Relaxed structures: MoTe2

Biaxial strain was applied to MoTe2 in the (0001) plane. Positive strain is tensile. The atoms and the rest of the lattice relaxed, so that the only stress is the imposed one.

MoTe2 (P63/mmc), -2% biaxial strain in the (0001) plane, relaxed in rev-vdW-DF2 (Quantum ESPRESSO):
{"group": "P6_3/mmc", "cell": {"a": 3.467, "c": 14.282}, "sites": [["Mo", "2c", "1/3", "2/3", 0.25], ["Te", "4f", "1/3", "2/3", 0.6213]]}

MoTe2 (P63/mmc), -1% biaxial strain in the (0001) plane, relaxed in rev-vdW-DF2 (Quantum ESPRESSO):
{"group": "P6_3/mmc", "cell": {"a": 3.503, "c": 14.209}, "sites": [["Mo", "2c", "1/3", "2/3", 0.25], ["Te", "4f", "1/3", "2/3", 0.6217]]}

MoTe2 (P63/mmc), +1% biaxial strain in the (0001) plane, relaxed in r2SCAN+rVV10 (VASP) (doubtful: two programs disagree under rev-vdW-DF2):
{"group": "P6_3/mmc", "cell": {"a": 3.582, "c": 14.129}, "sites": [["Mo", "2c", "1/3", "2/3", 0.25], ["Te", "4f", "1/3", "2/3", 0.6237]]}

MoTe2 (P63/mmc), +1% biaxial strain in the (0001) plane, relaxed in rev-vdW-DF2 (Quantum ESPRESSO) (doubtful: two programs disagree under rev-vdW-DF2):
{"group": "P6_3/mmc", "cell": {"a": 3.573, "c": 14.034}, "sites": [["Mo", "2c", "1/3", "2/3", 0.25], ["Te", "4f", "1/3", "2/3", 0.6219]]}

MoTe2 (P63/mmc), +2% biaxial strain in the (0001) plane, relaxed in r2SCAN+rVV10 (VASP):
{"group": "P6_3/mmc", "cell": {"a": 3.617, "c": 14.056}, "sites": [["Mo", "2c", "1/3", "2/3", 0.25], ["Te", "4f", "1/3", "2/3", 0.624]]}

MoTe2 (P63/mmc), +2% biaxial strain in the (0001) plane, relaxed in rev-vdW-DF2 (Quantum ESPRESSO):
{"group": "P6_3/mmc", "cell": {"a": 3.609, "c": 13.971}, "sites": [["Mo", "2c", "1/3", "2/3", 0.25], ["Te", "4f", "1/3", "2/3", 0.6222]]}

MoTe2 (P63/mmc), +2% biaxial strain in the (0001) plane, other dimensions held, relaxed in r2SCAN+rVV10 (VASP):
{"group": "P6_3/mmc", "cell": {"a": 3.617, "c": 14.205}, "sites": [["Mo", "2c", "1/3", "2/3", 0.25], ["Te", "4f", "1/3", "2/3", 0.6252]]}

MoTe2 (P63/mmc), +2% biaxial strain in the (0001) plane, other dimensions held, relaxed in rev-vdW-DF2 (Quantum ESPRESSO):
{"group": "P6_3/mmc", "cell": {"a": 3.609, "c": 14.128}, "sites": [["Mo", "2c", "1/3", "2/3", 0.25], ["Te", "4f", "1/3", "2/3", 0.6235]]}
